Computed properties of Cd3Hg3Se2STe3 (Cm)

This crystal was modelled from CdHgSeTe (R3m; itself made from CdTe by substitution) by replacing 33.3% of the Se by S in an ordered pattern.

How was it computed?
PBEsol: plane-wave DFT (our DFT code), gave the structure
HSE06: hybrid DFT (VASP), at the PBEsol geometry
PET-OMat-S: machine-learned potential, relaxed for itself

Computing times, on virtual CPUs of a shared Intel Xeon (Granite Rapids) server
Method | k-points | One run
PBEsol (our DFT code) | 4×4×4 | 2.3 min on 2 CPUs
r2SCAN+D4 (our DFT code) | 4×4×4 | 2 min on 4 CPUs
HSE06 (VASP) | 2×2×2 | not given
PET-OMat-S | n/a | under 1 s on 1 CPU
One run is the wall time to compute the 12-atom cell from scratch, at fixed geometry with those k-points, plus any analysis of its bands, orbitals and charges, which differs between methods.

Spin-orbit coupling is left out of the properties listed below, though the crystal holds Hg and Te. The formation energy's elemental references include the S8 molecule.

Where are the atoms?
data_Cd3Hg3Se2STe3
_symmetry_space_group_name_H-M 'Cm'
_symmetry_Int_Tables_number 8
_cell_length_a 7.676
_cell_length_b 13.302
_cell_length_c 7.669
_cell_angle_alpha 90
_cell_angle_beta 109.46
_cell_angle_gamma 90
loop_
_atom_site_label
_atom_site_fract_x
_atom_site_fract_y
_atom_site_fract_z
S1 0.959 0 0.8756
Se1 0.4581 0.1673 0.8763
Cd1 0.3386 0.1668 0.5141
Cd2 0.8425 0 0.5274
Te1 0.4593 0 0.3718
Te2 0.4568 0.335 0.3722
Hg1 0.3317 0.3389 0.9837
Hg2 0.3189 0 0.9829

What does the calculation predict?
Property | Method and value
Band gap (eV) | PBEsol gives 0.00, HSE06 gives 0.16
Formation energy (eV/atom) | PBEsol gives −0.289, PET-OMat-S gives −0.316
Volume per atom (Å³) | PBEsol gives 30.76, PET-OMat-S gives 32.87
Bulk modulus (GPa) | PBEsol gives 46, PET-OMat-S gives 39

It has no band gap in PBEsol.

What is known of its stability?
At 0 K, PBEsol finds no imaginary vibration at the zone centre.